Hexagonal La6RhSn2 from first principles

The starting structure is a calculated one from the Alexandria database (agm003501235).

Structure relaxed by r2SCAN in our DFT code. Also run on that structure: the hybrid HSE06 (our DFT code). Relaxed separately: PBEsol (our DFT code) and the machine-learned potential PET-OMat-S.

Computing times, on virtual CPUs of a shared AMD EPYC server
Method | k-points | One run
r2SCAN (our DFT code) | 4×4×7 | 59 s on 1 CPU
r2SCAN (VASP) | 4×4×7 | not given
PBEsol (our DFT code) | 4×4×7 | 38 s on 1 CPU
r2SCAN+D3(BJ)-ATM+SOC (our DFT code) | 4×4×7 | 1.8 min on 2 CPUs
HSE06 (our DFT code) | 4×4×7 | 3.1 min on 6 CPUs
PET-OMat-S | n/a | under 1 s on 1 CPU
One run is the wall time to compute the 9-atom cell from scratch, at fixed geometry with those k-points, plus any analysis of its bands, orbitals and charges, which differs between methods.

HSE06 tends to make a metal's bands too wide and its moments too large, so a GGA is often nearer to measurement. The density of states is a broadened average over interpolated bands, and can be 20% or more from the value at the Fermi level itself.

Property | r2SCAN | HSE06 | PBEsol | PET-OMat-S
Formation energy (eV/atom) | −0.669 | n/a | −0.599 | −0.602
Volume per atom (Å³) | 31.50 | n/a | 29.73 | 31.48
Bulk modulus (GPa) | n/a | n/a | 52 | 44
Density of states at E_F (states/eV per atom) | 1.30 | 1.08 | 1.26 | n/a
Shear modulus (GPa) | n/a | n/a | 19 | 13
Debye temperature from elasticity (K) | n/a | n/a | 172 | 148
Highest phonon at Γ (cm⁻¹) | n/a | n/a | 132 | 121

It has no band gap in r2SCAN, and the states at the Fermi level are mainly La d. It has none in HSE06 either.

At 0 K, PBEsol finds no imaginary vibration at the zone centre.

Hexagonal, P-62m (No. 189), with a = 8.525 Å, c = 4.504 Å
Rh 1a (0, 0, 0)
Sn 2d (1/3, 2/3, 1/2)
La 3f (0, 0.4217, 0), 3g (0, 0.7694, 1/2)